Monoclinic BiIn3Se6 from first principles

This crystal was derived from BiSb3Te6 (Pm; itself made from Sb2Te3 by substitution) by replacing Te by Se, then replacing Sb by In.

Our DFT code relaxed the cell in r2SCAN+D3(BJ), with our DFT code's soft PAW datasets, plane waves to 500 eV, Gaussian smearing of 0.1 eV. A copy was also relaxed with the hybrid HSE06+D3(BJ) (our DFT code).

Computing times, on virtual CPUs of a shared Intel Xeon server
Method | k-points | One run
r2SCAN+D3(BJ) (our DFT code) | 5×8×3 | 3.6 min on 2 CPUs
r2SCAN+D3(BJ)+SOC (our DFT code) | 5×8×3 | 2.8 min on 6 CPUs
B1WC (VASP) | 3×4×2 | not given
HSE06+D3(BJ) (our DFT code) | 3×4×2 | 2.1 min on 2 CPUs
One run is the wall time to compute the 10-atom cell from scratch, at fixed geometry with those k-points, plus any analysis of its bands, orbitals and charges, which differs between methods. Semilocal runs correct the energies, forces and stresses of HSE06+D3(BJ) (our DFT code) for a coarse k-mesh, and a single run's time leaves them out.

Spin-orbit coupling is left out of the properties listed below, though the crystal holds Bi. HSE06+D3(BJ) (our DFT code): In tests on layered crystals, this functional made a layer's own lattice about 1% too small, and put the layers about 3% too close. The HSE06+D3(BJ) k-mesh is coarse, which can put its gap about 0.05 eV off.

Property | Method and value
Band gap (eV) | r2SCAN+D3(BJ) gives 1.01, HSE06+D3(BJ) gives 0.76
Formation energy (eV/atom) | r2SCAN+D3(BJ) gives −0.612, HSE06+D3(BJ) gives −0.572
Volume per atom (Å³) | r2SCAN+D3(BJ) gives 26.93, HSE06+D3(BJ) gives 25.19
Harmonic-mean electron mass (m_e) | HSE06+D3(BJ) gives 0.350

In r2SCAN+D3(BJ) the gap is indirect; the valence edge is mainly Se p; the conduction edge is mainly In s and Se p. Local-orbital LDA in the program CP2K disagrees on the band gap, giving 0.00 eV. LDA in the program VASP disagrees on the band gap, giving 0.00 eV. SCAN+rVV10 in the program VASP has no result, as its relaxation didn't settle in 14 steps.

At 0 K, r2SCAN+D3(BJ) finds no imaginary vibration at the zone centre, though the machine-learned potential PET-OMat-S+D3(BJ) finds a vibration that is very soft or unstable.

The crystal is monoclinic (Pm). Its primitive cell in POSCAR format:
BiIn3Se6
1.0
6.948 0 -0.1246
0 4.0076 0
-2.4759 0 9.7162
In Se Bi
3 6 1
Direct
0.6143 0 0.7805
0.4175 0 0.2
0.1045 0.5 0.812
0.7955 0 0.3568
0.2299 0 0.6769
0.9639 0 0.9768
0.2917 0.5 0.3405
0.7272 0.5 0.649
0.4566 0.5 0.0143
0.8989 0.5 0.1931